Relaxed structures: IrSn2

In IrSn2, one Sn atom in 16 was replaced by Cr or Nb. All runs used one cell of 24 atoms, in which the atoms and the lattice relaxed.

Cr substituting for Sn in IrSn2 (Fm-3m), 1 in 16, spin-polarized, relaxed in r2SCAN:
{"group": "F-43m", "cell": {"a": 12.674}, "sites": [["Cr", "4a", 0, 0, 0], ["Ir", "16e", 0.1236, 0.1236, 0.1236], ["Ir", "16e", 0.1248, 0.1248, 0.6248], ["Sn", "4b", 0, 0, 0.5], ["Sn", "4c", 0.25, 0.25, 0.25], ["Sn", "4d", 0.25, 0.25, 0.75], ["Sn", "24f", 0, 0, 0.2454], ["Sn", "24g", 0.0002, 0.25, 0.25]]}

Cr substituting for Sn in IrSn2 (Fm-3m), 1 in 16, spin-polarized, relaxed in PBEsol:
{"group": "F-43m", "cell": {"a": 12.616}, "sites": [["Cr", "4a", 0, 0, 0], ["Ir", "16e", 0.1212, 0.1212, 0.1212], ["Ir", "16e", 0.1246, 0.1246, 0.6246], ["Sn", "4b", 0, 0, 0.5], ["Sn", "4c", 0.25, 0.25, 0.25], ["Sn", "4d", 0.25, 0.25, 0.75], ["Sn", "24f", 0, 0, 0.2457], ["Sn", "24g", 0.0008, 0.25, 0.25]]}

Cr substituting for Sn in IrSn2 (Fm-3m), 1 in 16, spin-polarized, relaxed in r2SCAN+rVV10:
{"group": "F-43m", "cell": {"a": 12.627}, "sites": [["Cr", "4a", 0, 0, 0], ["Ir", "16e", 0.1235, 0.1235, 0.1235], ["Ir", "16e", 0.1248, 0.1248, 0.6248], ["Sn", "4b", 0, 0, 0.5], ["Sn", "4c", 0.25, 0.25, 0.25], ["Sn", "4d", 0.25, 0.25, 0.75], ["Sn", "24f", 0, 0, 0.2455], ["Sn", "24g", 0.0003, 0.25, 0.25]]}

Cr substituting for Sn in IrSn2 (Fm-3m), 1 in 16, spin-polarized, relaxed in HSE06:
{"group": "F-43m", "cell": {"a": 12.641}, "sites": [["Cr", "4a", 0, 0, 0], ["Ir", "16e", 0.1249, 0.1249, 0.1249], ["Ir", "16e", 0.1249, 0.1249, 0.6249], ["Sn", "4b", 0, 0, 0.5], ["Sn", "4c", 0.25, 0.25, 0.25], ["Sn", "4d", 0.25, 0.25, 0.75], ["Sn", "24f", 0, 0, 0.2457], ["Sn", "24g", 0, 0.25, 0.75]]}

Nb substituting for Sn in IrSn2 (Fm-3m), 1 in 16, relaxed in r2SCAN:
{"group": "F-43m", "cell": {"a": 12.697}, "sites": [["Ir", "16e", 0.1197, 0.1197, 0.1197], ["Ir", "16e", 0.1242, 0.1242, 0.6242], ["Nb", "4a", 0, 0, 0], ["Sn", "4b", 0, 0, 0.5], ["Sn", "4c", 0.25, 0.25, 0.25], ["Sn", "4d", 0.25, 0.25, 0.75], ["Sn", "24f", 0, 0, 0.2485], ["Sn", "24g", 0.0009, 0.25, 0.25]]}

Nb substituting for Sn in IrSn2 (Fm-3m), 1 in 16, relaxed in PBEsol:
{"group": "F-43m", "cell": {"a": 12.653}, "sites": [["Ir", "16e", 0.1197, 0.1197, 0.1197], ["Ir", "16e", 0.1242, 0.1242, 0.6242], ["Nb", "4a", 0, 0, 0], ["Sn", "4b", 0, 0, 0.5], ["Sn", "4c", 0.25, 0.25, 0.25], ["Sn", "4d", 0.25, 0.25, 0.75], ["Sn", "24f", 0, 0, 0.2483], ["Sn", "24g", 0.0009, 0.25, 0.25]]}

Nb substituting for Sn in IrSn2 (Fm-3m), 1 in 16, relaxed in r2SCAN+rVV10:
{"group": "F-43m", "cell": {"a": 12.65}, "sites": [["Ir", "16e", 0.1199, 0.1199, 0.1199], ["Ir", "16e", 0.1242, 0.1242, 0.6242], ["Nb", "4a", 0, 0, 0], ["Sn", "4b", 0, 0, 0.5], ["Sn", "4c", 0.25, 0.25, 0.25], ["Sn", "4d", 0.25, 0.25, 0.75], ["Sn", "24f", 0, 0, 0.2486], ["Sn", "24g", 0.001, 0.25, 0.25]]}

Nb substituting for Sn in IrSn2 (Fm-3m), 1 in 16, relaxed in HSE06:
{"group": "F-43m", "cell": {"a": 12.651}, "sites": [["Ir", "16e", 0.1197, 0.1197, 0.1197], ["Ir", "16e", 0.1241, 0.1241, 0.6241], ["Nb", "4a", 0, 0, 0], ["Sn", "4b", 0, 0, 0.5], ["Sn", "4c", 0.25, 0.25, 0.25], ["Sn", "4d", 0.25, 0.25, 0.75], ["Sn", "24f", 0, 0, 0.2484], ["Sn", "24g", 0.0012, 0.25, 0.25]]}
